Crystal record: Hf4W3 (Imm2)

This crystal was modelled from Hf4Nb3 (Imm2; itself made from Hf by substitution) by replacing Nb by W.

LDA: plane-wave DFT (VASP), gave the structure
PET-OMat-S: machine-learned potential, relaxed for itself
r2SCAN+rVV10: meta-GGA DFT (VASP), at the LDA geometry

Computing times, on virtual CPUs of a shared server
Method | k-points | One run
LDA (VASP) | 12×12×12 | 3 min on 8 CPUs
r2SCAN+rVV10 (VASP) | 12×12×12 | 3.1 min on 16 CPUs
PET-OMat-S | n/a | under 1 s on 1 CPU
One run is the wall time to compute the 7-atom cell from scratch, at fixed geometry with those k-points, plus any analysis of its bands, orbitals and charges, which differs between methods.

A machine-learned potential finds that this structure, once disturbed, distorts and gains at least 177 meV per atom. The density of states is a broadened average over interpolated bands, and can be 20% or more from the value at the Fermi level itself.

Property | LDA | PET-OMat-S | r2SCAN+rVV10
Formation energy (eV/atom) | 0.279 | 0.309 | n/a
Volume per atom (Å³) | 18.10 | 19.30 | n/a
Density of states at E_F (states/eV per atom) | 1.06 | n/a | 0.95

It has no band gap in LDA, and the states at the Fermi level are mainly Hf d and W d.

At 0 K, PET-OMat-S finds it unstable, with imaginary vibration at the zone centre (down to 63i cm⁻¹). In LDA it is unstable against its elements.

The crystal is orthorhombic (Imm2). Its primitive cell in JSON:
{"lattice_angstrom": [[-2.7979, 0.0, 0.0], [0.0, 4.6874, 0.0], [1.3989, -2.3437, -9.6606]], "species": ["W", "W", "W", "Hf", "Hf", "Hf", "Hf"], "fractional": [[0.5697, 0.5697, 0.1394], [0.1392, 0.1392, 0.2784], [0.4345, 0.4345, 0.869], [0.0034, 0.0034, 0.0069], [0.7074, 0.7074, 0.4148], [0.2847, 0.2847, 0.5693], [0.8611, 0.8611, 0.7221]]}